Relaxed structures: MgZnSe2

A uniaxial stress strained MgZnSe2 along [0001]. Positive strain is tensile. The atoms and the rest of the lattice relaxed, so that the only stress is the imposed one.

MgZnSe2 (P3m1), +1.5% uniaxial strain along [0001], relaxed in r2SCAN (VASP):
{"group": "P3m1", "cell": {"a": 4.081, "c": 20.468}, "sites": [["Mg", "1b", "1/3", "2/3", 0.1683], ["Mg", "1b", "1/3", "2/3", 0.8352], ["Mg", "1c", "2/3", "1/3", 0.6619], ["Se", "1a", 0, 0, 0.3738], ["Se", "1a", 0, 0, 0.8809], ["Se", "1b", "1/3", "2/3", 0.0416], ["Se", "1b", "1/3", "2/3", 0.7087], ["Se", "1c", "2/3", "1/3", 0.214], ["Se", "1c", "2/3", "1/3", 0.5351], ["Zn", "1a", 0, 0, 0.0014], ["Zn", "1a", 0, 0, 0.4946], ["Zn", "1c", "2/3", "1/3", 0.3345]]}

MgZnSe2 (P3m1), +1.5% uniaxial strain along [0001], relaxed in PBEsol (VASP):
{"group": "P3m1", "cell": {"a": 4.064, "c": 20.453}, "sites": [["Mg", "1b", "1/3", "2/3", 0.1683], ["Mg", "1b", "1/3", "2/3", 0.835], ["Mg", "1c", "2/3", "1/3", 0.6609], ["Se", "1a", 0, 0, 0.374], ["Se", "1a", 0, 0, 0.8817], ["Se", "1b", "1/3", "2/3", 0.0413], ["Se", "1b", "1/3", "2/3", 0.7086], ["Se", "1c", "2/3", "1/3", 0.2152], ["Se", "1c", "2/3", "1/3", 0.534], ["Zn", "1a", 0, 0, 0.0015], ["Zn", "1a", 0, 0, 0.4943], ["Zn", "1c", "2/3", "1/3", 0.3352]]}

MgZnSe2 (P3m1), +3% uniaxial strain along [0001], relaxed in r2SCAN (VASP):
{"group": "P3m1", "cell": {"a": 4.066, "c": 20.77}, "sites": [["Mg", "1b", "1/3", "2/3", 0.168], ["Mg", "1b", "1/3", "2/3", 0.8346], ["Mg", "1c", "2/3", "1/3", 0.6613], ["Se", "1a", 0, 0, 0.3744], ["Se", "1a", 0, 0, 0.8813], ["Se", "1b", "1/3", "2/3", 0.0419], ["Se", "1b", "1/3", "2/3", 0.709], ["Se", "1c", "2/3", "1/3", 0.2148], ["Se", "1c", "2/3", "1/3", 0.5353], ["Zn", "1a", 0, 0, 0.0008], ["Zn", "1a", 0, 0, 0.4941], ["Zn", "1c", "2/3", "1/3", 0.3344]]}

MgZnSe2 (P3m1), +3% uniaxial strain along [0001], relaxed in PBEsol (VASP):
{"group": "P3m1", "cell": {"a": 4.049, "c": 20.755}, "sites": [["Mg", "1b", "1/3", "2/3", 0.168], ["Mg", "1b", "1/3", "2/3", 0.8346], ["Mg", "1c", "2/3", "1/3", 0.6603], ["Se", "1a", 0, 0, 0.3744], ["Se", "1a", 0, 0, 0.8824], ["Se", "1b", "1/3", "2/3", 0.0418], ["Se", "1b", "1/3", "2/3", 0.709], ["Se", "1c", "2/3", "1/3", 0.2159], ["Se", "1c", "2/3", "1/3", 0.5342], ["Zn", "1a", 0, 0, 0.0012], ["Zn", "1a", 0, 0, 0.4935], ["Zn", "1c", "2/3", "1/3", 0.3348]]}

MgZnSe2 (P3m1), +4.5% uniaxial strain along [0001], relaxed in r2SCAN (VASP):
{"group": "P3m1", "cell": {"a": 4.053, "c": 21.073}, "sites": [["Mg", "1b", "1/3", "2/3", 0.1677], ["Mg", "1b", "1/3", "2/3", 0.8344], ["Mg", "1c", "2/3", "1/3", 0.6609], ["Se", "1a", 0, 0, 0.3747], ["Se", "1a", 0, 0, 0.882], ["Se", "1b", "1/3", "2/3", 0.0423], ["Se", "1b", "1/3", "2/3", 0.7094], ["Se", "1c", "2/3", "1/3", 0.2153], ["Se", "1c", "2/3", "1/3", 0.5354], ["Zn", "1a", 0, 0, 0.0005], ["Zn", "1a", 0, 0, 0.4935], ["Zn", "1c", "2/3", "1/3", 0.334]]}

MgZnSe2 (P3m1), +4.5% uniaxial strain along [0001], relaxed in PBEsol (VASP):
{"group": "P3m1", "cell": {"a": 4.034, "c": 21.057}, "sites": [["Mg", "1b", "1/3", "2/3", 0.1677], ["Mg", "1b", "1/3", "2/3", 0.8343], ["Mg", "1c", "2/3", "1/3", 0.6599], ["Se", "1a", 0, 0, 0.3747], ["Se", "1a", 0, 0, 0.8829], ["Se", "1b", "1/3", "2/3", 0.0421], ["Se", "1b", "1/3", "2/3", 0.7094], ["Se", "1c", "2/3", "1/3", 0.2165], ["Se", "1c", "2/3", "1/3", 0.5344], ["Zn", "1a", 0, 0, 0.0007], ["Zn", "1a", 0, 0, 0.493], ["Zn", "1c", "2/3", "1/3", 0.3344]]}

MgZnSe2 (P3m1), +4.5% uniaxial strain along [0001], other dimensions held, relaxed in r2SCAN (VASP):
{"group": "P3m1", "cell": {"a": 4.097, "c": 21.073}, "sites": [["Mg", "1b", "1/3", "2/3", 0.1681], ["Mg", "1b", "1/3", "2/3", 0.8348], ["Mg", "1c", "2/3", "1/3", 0.6613], ["Se", "1a", 0, 0, 0.3744], ["Se", "1a", 0, 0, 0.8815], ["Se", "1b", "1/3", "2/3", 0.0419], ["Se", "1b", "1/3", "2/3", 0.709], ["Se", "1c", "2/3", "1/3", 0.2149], ["Se", "1c", "2/3", "1/3", 0.5351], ["Zn", "1a", 0, 0, 0.0007], ["Zn", "1a", 0, 0, 0.4938], ["Zn", "1c", "2/3", "1/3", 0.3342]]}

MgZnSe2 (P3m1), +4.5% uniaxial strain along [0001], other dimensions held, relaxed in PBEsol (VASP):
{"group": "P3m1", "cell": {"a": 4.081, "c": 21.057}, "sites": [["Mg", "1b", "1/3", "2/3", 0.1682], ["Mg", "1b", "1/3", "2/3", 0.8348], ["Mg", "1c", "2/3", "1/3", 0.6604], ["Se", "1a", 0, 0, 0.3744], ["Se", "1a", 0, 0, 0.8825], ["Se", "1b", "1/3", "2/3", 0.0417], ["Se", "1b", "1/3", "2/3", 0.709], ["Se", "1c", "2/3", "1/3", 0.2161], ["Se", "1c", "2/3", "1/3", 0.5341], ["Zn", "1a", 0, 0, 0.0009], ["Zn", "1a", 0, 0, 0.4933], ["Zn", "1c", "2/3", "1/3", 0.3347]]}
